Relaxed structures: MoSi4C5

One point defect at a time was put into MoSi4C5: Mo vacancy; Si interstitial. The perfect cell has 40 atoms. Its lattice was held, and the atoms relaxed.

A neutral Mo vacancy in MoSi4C5 (P3m1), 40-atom cell, relaxed in PBEsol (GPAW):
{"group": "P3m1", "cell": {"a": 6.186, "c": 13.099}, "sites": [["C", "1a", 0, 0, 0.1708], ["C", "1a", 0, 0, 0.7466], ["C", "1b", "1/3", "2/3", 0.5488], ["C", "1b", "1/3", "2/3", 0.9353], ["C", "1c", "2/3", "1/3", 0.3573], ["C", "3d", 0.0001, 0.5, 0.7418], ["C", "3d", 0.1676, 0.3353, 0.3559], ["C", "3d", 0.3324, 0.1662, 0.5492], ["C", "3d", 0.3634, 0.1817, 0.9342], ["C", "3d", 0.5013, 0.0027, 0.1626], ["Mo", "3d", 0.501, 0.0021, 0.0034], ["Si", "1a", 0, 0, 0.5978], ["Si", "1b", "1/3", "2/3", 0.4032], ["Si", "1b", "1/3", "2/3", 0.7881], ["Si", "1c", "2/3", "1/3", 0.2113], ["Si", "3d", 0.0004, 0.5002, 0.5959], ["Si", "3d", 0.165, 0.33, 0.2084], ["Si", "3d", 0.3321, 0.166, 0.4029], ["Si", "3d", 0.3358, 0.1679, 0.7911]]}

A neutral Si interstitial in MoSi4C5 (P3m1), 40-atom cell, relaxed in PBEsol (GPAW):
41
Lattice="6.1856 0 0 -3.0928 5.3569 0 0 0 13.0987" pbc="T T T"
Mo 3.064 1.846 0.104
Mo 0.271 1.629 0.246
Mo 1.855 4.373 0.246
Mo -1.68 4.585 0.311
C 3.08 1.837 2.23
C -0.038 1.849 2.267
C -1.568 4.52 2.311
C 1.511 4.53 2.267
Si 1.535 0.966 2.809
Si 4.615 0.951 2.817
Si -0.012 3.622 2.827
Si 3.061 3.61 2.809
C 4.62 0.947 4.712
C 1.531 0.95 4.703
C -0.016 3.624 4.712
C 3.073 3.621 4.703
Si -0.014 0.051 5.285
Si 3.073 0.052 5.289
Si -1.563 2.735 5.289
Si 1.53 2.731 5.294
C 3.073 0.047 7.169
C -0.013 0.051 7.169
C -1.559 2.738 7.169
C 1.53 2.732 7.174
Si 3.085 1.834 7.737
Si -0.019 1.835 7.763
Si -1.565 4.518 7.786
Si 1.532 4.522 7.763
C -0.014 1.828 9.645
C 3.096 1.827 9.609
C 1.54 4.52 9.645
C -1.562 4.517 9.693
Si 1.569 2.709 10.173
Si -0.022 0.056 10.295
Si 3.096 0.084 10.258
Si 4.606 2.699 10.258
C 1.587 2.699 12.045
Si 0.009 3.61 12.023
C 3.178 0.048 12.176
C 6.106 0.089 12.154
C -1.508 2.646 12.176
